Relaxed structures: Zr2Fe2AsI

In Zr2Fe2AsI, one As atom in 4 was replaced by S, Ge or Pb. All runs used one cell of 24 atoms, in which the atoms and the lattice relaxed.

S substituting for As in Zr2Fe2AsI (R3m), 1 in 4, relaxed in PBE (GPAW):
{"group": "R3m", "cell": {"a": 8.436, "c": 20.884}, "sites": [["As", "9b", 0.0009, 0.5004, 0.9998], ["Fe", "3a", 0, 0, 0.3744], ["Fe", "3a", 0, 0, 0.879], ["Fe", "9b", 0.1669, 0.3338, 0.2098], ["Fe", "9b", 0.1684, 0.3369, 0.7067], ["I", "3a", 0, 0, 0.4997], ["I", "9b", 0.1672, 0.3344, 0.8333], ["S", "3a", 0, 0, 0.9998], ["Zr", "3a", 0, 0, 0.2571], ["Zr", "3a", 0, 0, 0.7423], ["Zr", "9b", 0.0008, 0.5004, 0.7425], ["Zr", "9b", 0.167, 0.3341, 0.5904]]}

Ge substituting for As in Zr2Fe2AsI (R3m), 1 in 4, relaxed in PBE (GPAW):
{"group": "R3m", "cell": {"a": 8.449, "c": 20.896}, "sites": [["As", "9b", 0.1668, 0.3336, 0.3333], ["Fe", "3a", 0, 0, 0.3736], ["Fe", "3a", 0, 0, 0.8752], ["Fe", "9b", 0.0008, 0.5004, 0.8766], ["Fe", "9b", 0.0026, 0.5013, 0.3743], ["Ge", "3a", 0, 0, 0.9999], ["I", "3a", 0, 0, 0.5001], ["I", "9b", 0.0003, 0.5001, 0.4998], ["Zr", "3a", 0, 0, 0.2569], ["Zr", "3a", 0, 0, 0.7428], ["Zr", "9b", 0.0011, 0.5006, 0.7424], ["Zr", "9b", 0.1675, 0.3349, 0.5907]]}

Pb substituting for As in Zr2Fe2AsI (R3m), 1 in 4, relaxed in PBE (GPAW):
{"group": "R3m", "cell": {"a": 8.525, "c": 20.976}, "sites": [["As", "9b", 0.001, 0.5005, 0.9994], ["Fe", "3a", 0, 0, 0.1286], ["Fe", "3a", 0, 0, 0.6261], ["Fe", "9b", 0.0011, 0.5006, 0.1238], ["Fe", "9b", 0.1722, 0.3444, 0.9584], ["I", "3a", 0, 0, 0.5001], ["I", "9b", 0.1676, 0.3352, 0.8338], ["Pb", "3a", 0, 0, 0.0004], ["Zr", "3a", 0, 0, 0.2571], ["Zr", "3a", 0, 0, 0.7431], ["Zr", "9b", 0.0058, 0.5029, 0.2557], ["Zr", "9b", 0.1705, 0.341, 0.0772]]}
